Computed properties of Y2TiNiCu2Al3 (Amm2)

Y2TiNiCu2Al3 was built from Y2ScNiCu2Al3 (Amm2) by replacing Sc by Ti.

How was it computed?
The DFT code relaxed the cell in r2SCAN, with the DFT code's soft PAW datasets, plane waves to 500 eV, Gaussian smearing of 0.1 eV. A copy was also relaxed with the hybrid HSE06.

Computing times, on virtual CPUs of a shared AMD EPYC server
Method | k-points | One run
r2SCAN | 8×5×5 | 76 s on 1 CPU
r2SCAN+rVV10 | 8×5×5 | 57 s on 1 CPU
HSE12s | 8×5×5 | 2.2 min on 4 CPUs
HSE06 | 8×5×5 | 2.1 min on 4 CPUs
One run is the wall time to compute the 9-atom cell from scratch, at fixed geometry with those k-points, plus any analysis of its bands, orbitals and charges, which differs between methods.

The properties listed below are for a state with no moment on Ni. The resistivity is only the part that phonons cause in a perfect, ordered crystal, by the Boltzmann equation with harmonic phonons and no thermal expansion. In tests, half of 74 compounds measured 1.1 to 2 times r2SCAN's value, or 1.2 to 2.1 times PBEsol's, in part from their defects. A quarter measured more, carbides often several times as much, and a few about a third less than was computed. With a mean free path under about 3 nm a real metal's resistivity begins to saturate. That is left out, and may be why PBEsol puts titanium's and vanadium's about 25% high. Vanadium's is 60% high in r2SCAN, which makes its coupling too strong. The mean over directions is the inverse of the mean conductivity, and is near a polycrystal's value. HSE06 tends to make a metal's bands too wide and its moments too large, so a GGA is often nearer to measurement.

Where are the atoms?
The crystal is orthorhombic (Amm2). Its primitive cell in extended XYZ format, in Å:
9
Lattice="3.9539 0 0 0 5.8586 3.3699 0 -5.8586 3.3699" pbc="T T T"
Al 1.977 0 6.536
Al 1.977 1.334 2.233
Al 1.977 -1.334 2.233
Ti 0 0 4.066
Ni 0 0 1.56
Cu 1.977 1.766 4.718
Cu 1.977 -1.766 4.718
Y 0 -3.448 3.366
Y 0 3.448 3.366

What is known of its stability?
At 0 K, r2SCAN finds no imaginary vibration in a supercell of 108 atoms.

What does the calculation predict?
Method | Formation energy (eV/atom) | Volume per atom (Å³) | Resistivity from phonons at 300 K (mean over directions), in μΩ cm
r2SCAN | −0.459 | 17.35 | 86.7
HSE06 | −0.447 | 17.50 | n/a

It has no band gap in r2SCAN. It has none in HSE12s or HSE06 either.